BaScAgS2Se (Cmcm)

The starting structure is a calculated one from the Open Quantum Materials Database.

How was it computed?
Our DFT code relaxed the cell in HSE06, with our DFT code's soft PAW datasets, plane waves to 420 eV, Gaussian smearing of 0.02 eV. A copy was also relaxed with r2SCAN (our DFT code) and the machine-learned potential MACE-MPA-0.

Computing times, on virtual CPUs of a shared AMD EPYC server
Method | k-points | One run
HSE06 (our DFT code) | 6×6×3 | 41 s on 6 CPUs
r2SCAN (our DFT code) | 6×6×3 | 76 s on 1 CPU
MS-B86bl (VASP) | 6×6×3 | not given
r2SCAN+rVV10 (our DFT code) | 6×6×3 | 41 s on 1 CPU
HISS (our DFT code) | 4×4×2 | 88 s on 2 CPUs
MACE-MPA-0 | n/a | under 1 s on 1 CPU
One run is the wall time to compute the 12-atom cell from scratch, at fixed geometry with those k-points, plus any analysis of its bands, orbitals and charges, which differs between methods. Semilocal runs correct the energies, forces and stresses of HISS (our DFT code) for a coarse k-mesh, and a single run's time leaves them out.

The formation energy's elemental references include the S8 molecule.

Where are the atoms?
data_BaScAgS2Se
_symmetry_space_group_name_H-M 'Cmcm'
_symmetry_Int_Tables_number 63
_cell_length_a 4.04
_cell_length_b 13.872
_cell_length_c 10.272
_cell_angle_alpha 90
_cell_angle_beta 90
_cell_angle_gamma 90
loop_
_atom_site_label
_atom_site_fract_x
_atom_site_fract_y
_atom_site_fract_z
S1 0 0.6248 0.0429
Sc1 0 0 0
Se1 0 0.0808 0.75
Ag1 0 0.5354 0.25
Ba1 0 0.2429 0.25

What is known of its stability?
At 0 K, PBEsol in our DFT code finds no imaginary vibration at the zone centre, though MACE-MPA-0 finds it unstable against strain.

What does the calculation predict?
Property | Method and value
Band gap (eV) | HSE06 gives 1.96, r2SCAN gives 1.39
Formation energy (eV/atom) | HSE06 gives −1.655, r2SCAN gives −1.714, MACE-MPA-0 gives −1.461
Volume per atom (Å³) | HSE06 gives 23.98, r2SCAN gives 24.02, MACE-MPA-0 gives 24.36
Harmonic-mean electron mass (m_e) | r2SCAN gives 0.951
Harmonic-mean hole mass (m_e) | r2SCAN gives 0.59
Highest TO phonon at Γ (cm⁻¹) | MACE-MPA-0 gives 297

In HSE06 the gap is indirect.